Rb4K2AsBi (P3m1)

This crystal was built from K6AsBi (P-6m2) by replacing 66.7% of the K by Rb in an ordered pattern.

How was it computed?
VASP relaxed the cell in HSE06, with PBE PAW potentials (K_sv, As, Rb_sv, Bi_d), a 450 eV cutoff, Gaussian smearing of 0.1 eV, 25% exact exchange screened at 0.2 1/Å, and energies, forces and stresses corrected to twice the k-points along each axis by r2SCAN's change. A copy was also relaxed with r2SCAN (VASP) and the machine-learned potential MACE-MPA-0.

Computing times, on virtual CPUs of a shared Intel Xeon server
Method | k-points | One run
HSE06 (VASP) | 3×3×2 | 6.4 min on 12 CPUs
r2SCAN (VASP) | 7×7×4 | 4.4 min on 2 CPUs
r2SCAN+rVV10 (VASP) | 7×7×4 | 12 min on 2 CPUs
SCAN+rVV10 (VASP) | 7×7×4 | 2.4 min on 6 CPUs
MN12-SX (VASP) | 4×4×2 | 9.6 min on 16 CPUs
MACE-MPA-0 | n/a | under 1 s on 1 CPU
One run is the wall time to compute the 8-atom cell from scratch, at fixed geometry with those k-points, plus any analysis of its bands, orbitals and charges, which differs between methods. Semilocal runs correct the energies, forces and stresses of HSE06 (VASP) for a coarse k-mesh, and a single run's time leaves them out.

Spin-orbit coupling is left out of the properties listed below, though the crystal holds Bi. The HSE06 k-mesh is coarse, which can put its gap about 0.05 eV off.

What does the calculation predict?
Band gap (eV): HSE06 gives 0.32, r2SCAN gives 0.21
Formation energy (eV/atom): HSE06 gives −0.342, r2SCAN gives −0.435, MACE-MPA-0 gives −0.292
Volume per atom (Å³): HSE06 gives 46.14, r2SCAN gives 45.79, MACE-MPA-0 gives 46.54
Bulk modulus (GPa): MACE-MPA-0 gives 10

In HSE06 the conduction edge is mainly Rb s, Bi s and As s.

What is known of its stability?
At 0 K, MACE-MPA-0 finds a vibration that is very soft or unstable. Its HSE06 energy of mixing from K6AsBi and Rb6AsBi in the P-6m2 structure is +11 meV/atom.

Where are the atoms?
The crystal is trigonal (P3m1). Its primitive cell in fractional coordinates:
a, b, c = 6.267, 6.267, 10.852 Å; α, β, γ = 90°, 90°, 120°
Rb 0 0 0.0027
Rb 0 0 0.4999
Rb 0.3333 0.6667 0.338
Rb 0.6667 0.3333 0.8214
K 0.3333 0.6667 0.6654
K 0.6667 0.3333 0.1794
As 0.6667 0.3333 0.4956
Bi 0.3333 0.6667 0.9975